Crystal record: Li7AgO4 (P-43m)

Li7AgO4 was modelled from Li2O (Fm-3m) by replacing 12.5% of the Li by Na in an ordered pattern, then replacing Na by Ag.

Method
Structure relaxed by PBE in the program VASP. Also run on that structure: G0W0@PBEsol (VASP). Relaxed separately: the machine-learned potential MACE-MPA-0 and rSCAN (GPAW).

Computing times, on virtual CPUs of a shared server
Method | k-points | One run
PBE (VASP) | 5×5×5 | not given
rSCAN (GPAW) | 5×5×5 | 2.2 min on 2 CPUs
HSE06@PBE (GPAW) | 3×3×3 | 48 s on 2 CPUs
G0W0@PBEsol (VASP) | 2×2×2 | not given
MACE-MPA-0 | n/a | under 1 s on 1 CPU
One run is the wall time to compute the 12-atom cell from scratch, at fixed geometry with those k-points, plus any analysis of its bands, orbitals and charges, which differs between methods.

A machine-learned potential finds that this structure, once disturbed, distorts and gains at least 46 meV per atom. The G0W0@PBEsol gap is rough, as its k-mesh is coarse.

Structure
Cubic, P-43m (No. 215), with a = 4.860 Å
Ag 1a (0, 0, 0)
Li 3c (0, 1/2, 1/2), 1b (1/2, 1/2, 1/2), 3d (0, 0, 1/2)
O 4e (0.270, 0.270, 0.730)

Properties
Property | Method and value
Band gap (eV) | PBE gives 2.41, G0W0@PBEsol gives 4.07, rSCAN gives 2.89
Formation energy (eV/atom) | PBE gives −1.535, MACE-MPA-0 gives −1.595, rSCAN gives −1.606
Volume per atom (Å³) | PBE gives 9.56, MACE-MPA-0 gives 9.68, rSCAN gives 9.42
Harmonic-mean electron mass (m_e) | PBE gives 0.542, rSCAN gives 0.565
Harmonic-mean hole mass (m_e) | PBE gives 1.85, rSCAN gives 1.85
Mean electronic permittivity | PBE gives 3.59
Highest TO phonon at Γ (cm⁻¹) | PBE gives 612, MACE-MPA-0 gives 580

In PBE the gap is indirect; the valence edge is mainly O p and Ag d.

Stability
At 0 K, PBE finds it unstable, with imaginary vibration at the zone centre (down to 73i cm⁻¹).